Relaxed structures: DyPtBi

Biaxial strain was applied to DyPtBi in the (001) plane. Positive strain is tensile. The atoms and the rest of the lattice relaxed, so that the only stress is the imposed one.

DyPtBi (F-43m), -1% biaxial strain in the (001) plane, spin-polarized, relaxed in PBE (doubtful: the cells may be in different spin or electronic states, so their differences needn't come from the stated change):
{"group": "I-4m2", "cell": {"a": 4.745, "c": 6.861}, "sites": [["Bi", "2a", 0, 0, 0], ["Dy", "2b", 0, 0, 0.5], ["Pt", "2c", 0, 0.5, 0.25]]}

DyPtBi (F-43m), -0.5% biaxial strain in the (001) plane, spin-polarized, relaxed in PBE (doubtful: the cells may be in different spin or electronic states, so their differences needn't come from the stated change):
{"group": "I-4m2", "cell": {"a": 4.769, "c": 6.83}, "sites": [["Bi", "2a", 0, 0, 0], ["Dy", "2b", 0, 0, 0.5], ["Pt", "2c", 0, 0.5, 0.25]]}

DyPtBi (F-43m), +0.5% biaxial strain in the (001) plane, spin-polarized, relaxed in PBE (doubtful: the cells may be in different spin or electronic states, so their differences needn't come from the stated change):
{"group": "I-4m2", "cell": {"a": 4.817, "c": 6.746}, "sites": [["Bi", "2a", 0, 0, 0], ["Dy", "2b", 0, 0, 0.5], ["Pt", "2d", 0, 0.5, 0.75]]}

DyPtBi (F-43m), +1% biaxial strain in the (001) plane, spin-polarized, relaxed in PBE (doubtful: the cells may be in different spin or electronic states, so their differences needn't come from the stated change):
{"group": "I-4m2", "cell": {"a": 4.841, "c": 6.719}, "sites": [["Bi", "2a", 0, 0, 0], ["Dy", "2b", 0, 0, 0.5], ["Pt", "2d", 0, 0.5, 0.75]]}

DyPtBi (F-43m), +1% biaxial strain in the (001) plane, other dimensions held, spin-polarized, relaxed in PBE (doubtful: the cells may be in different spin or electronic states, so their differences needn't come from the stated change):
{"group": "I-4m2", "cell": {"a": 4.841, "c": 6.779}, "sites": [["Bi", "2a", 0, 0, 0], ["Dy", "2b", 0, 0, 0.5], ["Pt", "2d", 0, 0.5, 0.75]]}
